Relaxed structures: Zr3TiO8

In Zr3TiO8, one Zr atom in 6 (4-fold site) was replaced by Y, Hf or Bi. All runs used one cell of 24 atoms, in which the atoms and the lattice relaxed.

Zr3TiO8 (started in Fmm2), relaxed in PBEsol (VASP) (doubtful: it relaxed to a cell whose proportions differ from the given one's by over 8%):
{"group": "I-42m", "cell": {"a": 5.025, "c": 10.382}, "sites": [["O", "8i", 0.2084, 0.2084, 0.1556], ["O", "8i", 0.2226, 0.2226, 0.4068], ["Ti", "2b", 0, 0, 0.5], ["Zr", "2a", 0, 0, 0], ["Zr", "4d", 0, 0.5, 0.25]]}

Y substituting for Zr (4-fold site) in Zr3TiO8 (Fmm2), 1 in 6, spin-polarized, relaxed in r2SCAN (VASP):
24
Lattice="-2.6066 2.5805 5.2351 2.6066 -2.5805 5.2351 5.0384 4.9862 0" pbc="T T T"
O 4.12 3.804 0.869
O 1.066 1.061 1.062
Y -0.044 2.537 2.639
Zr 2.563 -0.044 2.7
Zr 2.475 5.03 2.69
O 4.022 3.98 3.519
O 1.206 1.05 3.779
O 3.774 1.404 4.259
O 6.39 3.495 4.259
O 1.349 3.684 4.27
O 3.602 6.375 4.27
Ti 2.456 2.421 5.131
Zr 5.141 -0.07 5.233
Zr 5.023 4.969 5.233
O 3.437 3.676 6.104
O 1.453 1.432 6.297
O 4.192 1.049 6.779
O 5.972 3.849 6.779
O -0.965 1.018 6.914
O 0.877 4.056 6.914
Zr 2.475 5.03 7.807
O 3.535 3.5 8.754
O 1.313 1.443 9.014
Ti 0.064 0.072 10.366

Y substituting for Zr (4-fold site) in Zr3TiO8 (Fmm2), 1 in 6, spin-polarized, relaxed in PBEsol (VASP) (doubtful: it relaxed to a cell whose proportions differ from the given one's by over 8%):
24
Lattice="-2.5821 2.5643 5.1906 2.5821 -2.5643 5.1906 5.0306 4.9949 0" pbc="T T T"
O 4.088 3.817 0.888
O 1.083 1.057 1.062
Y -0.033 2.531 2.621
Zr 2.482 5.028 2.635
Zr 2.549 -0.033 2.659
O 4.013 3.993 3.502
O 1.196 1.042 3.752
O 3.754 1.428 4.204
O 6.374 3.5 4.204
O 1.368 3.675 4.227
O 3.596 6.382 4.227
Ti 2.464 2.436 5.111
Zr 5.112 -0.051 5.189
Zr 5.016 4.979 5.189
O 3.458 3.675 6.078
O 1.433 1.441 6.253
O 4.144 1.062 6.708
O 5.985 3.866 6.708
O -0.973 1.02 6.838
O 0.906 4.042 6.838
Zr 2.482 5.028 7.745
O 3.533 3.499 8.693
O 1.319 1.455 8.943
Ti 0.051 0.061 10.302

Hf substituting for Zr (4-fold site) in Zr3TiO8 (Fmm2), 1 in 6, relaxed in r2SCAN (VASP):
24
Lattice="-2.525 2.5258 5.2242 2.525 -2.5258 5.2242 5.0216 5.0232 0" pbc="T T T"
Zr 2.506 2.508 0.003
O 1.106 1.117 0.962
O 3.897 3.919 0.962
Zr 2.518 -0.007 2.62
Hf -0.007 2.519 2.618
Zr 5.029 2.504 2.618
O 1.042 1.062 3.578
O 3.967 3.967 3.593
O 1.402 -1.385 4.262
O -1.386 1.402 4.26
O 3.634 1.371 4.262
O 1.372 3.635 4.26
Zr 0.005 0.003 5.227
Ti 2.509 2.513 5.208
O 1.405 1.395 6.186
O 3.635 3.616 6.186
O 1.055 -1.031 6.875
O 3.981 1.017 6.875
O 1.036 3.99 6.86
O 3.972 6.071 6.86
Zr 5.029 2.504 7.832
O 1.469 1.449 8.802
O 3.566 3.567 8.818
Ti 0.002 -0.001 10.432

Hf substituting for Zr (4-fold site) in Zr3TiO8 (Fmm2), 1 in 6, relaxed in PBEsol (VASP) (doubtful: it relaxed to a cell whose proportions differ from the given one's by over 8%):
24
Lattice="-2.5115 2.5114 5.1864 2.5115 -2.5114 5.1864 5.0124 5.0121 0" pbc="T T T"
O 1.103 1.124 0.971
O 3.892 3.902 0.966
Zr 2.509 -0.003 2.601
Hf -0.003 2.509 2.594
Zr 5.015 2.503 2.594
O 1.042 1.057 3.567
O 3.961 3.961 3.577
O 1.395 -1.384 4.219
O -1.381 1.4 4.216
O 3.622 1.379 4.219
O 1.375 3.617 4.216
Zr 0.004 0.002 5.187
Zr 5.013 -0.007 5.187
Ti 2.503 2.506 5.18
O 1.403 1.383 6.158
O 3.627 3.616 6.153
O 1.052 -1.036 6.81
O 3.966 1.031 6.81
O -1.05 1.051 6.796
O 1.044 3.966 6.796
Zr 5.015 2.503 7.775
O 1.465 1.449 8.753
O 3.557 3.557 8.763
Ti 0.003 0 10.367

Bi substituting for Zr (4-fold site) in Zr3TiO8 (Fmm2), 1 in 6, spin-polarized, relaxed in r2SCAN (VASP):
24
Lattice="-2.4895 2.511 5.2901 2.4895 -2.511 5.2901 5.1591 5.2023 0" pbc="T T T"
Ti 5.126 5.209 0.102
O 1.241 1.13 0.929
O 3.996 3.991 0.973
Bi 0.045 2.556 2.69
Zr 5.114 2.646 2.658
O 4.132 4.2 3.591
O 1.105 0.937 3.668
O 3.744 1.618 4.341
O 6.484 3.674 4.341
O 1.546 3.712 4.355
O 3.703 6.602 4.355
Zr 0.121 5.131 5.277
Zr 5.129 5.183 5.277
Ti 2.612 2.594 5.392
O 1.339 1.471 6.219
O 3.742 3.812 6.263
O 4.009 1.23 6.874
O 6.219 4.062 6.874
O 1.142 4.078 6.965
O 4.107 6.236 6.965
Zr 0.045 2.556 7.802
Zr 5.114 2.646 7.925
O 3.606 3.603 8.881
O 1.474 1.664 8.958

Bi substituting for Zr (4-fold site) in Zr3TiO8 (Fmm2), 1 in 6, spin-polarized, relaxed in PBEsol (VASP) (doubtful: it relaxed to a cell whose proportions differ from the given one's by over 8%):
24
Lattice="-2.4845 2.5035 5.2516 2.4845 -2.5035 5.2516 5.1382 5.1762 0" pbc="T T T"
Ti 5.103 5.189 0.094
O 1.226 1.128 0.94
O 3.992 3.967 0.975
Zr 5.096 2.63 2.635
Bi 0.042 2.546 2.665
O 4.114 4.177 3.574
O 1.11 0.938 3.664
O 3.737 1.607 4.291
O 1.538 3.696 4.311
O 6.455 3.654 4.291
O 3.685 6.572 4.311
Zr 0.118 5.109 5.24
Zr 5.105 5.159 5.24
Ti 2.604 2.575 5.346
O 1.343 1.46 6.192
O 3.715 3.797 6.227
O 4 1.23 6.805
O 6.192 4.031 6.805
O 1.127 4.061 6.906
O 4.095 6.207 6.906
Zr 0.042 2.546 7.757
Zr 5.096 2.63 7.869
O 3.594 3.587 8.826
O 1.459 1.65 8.916
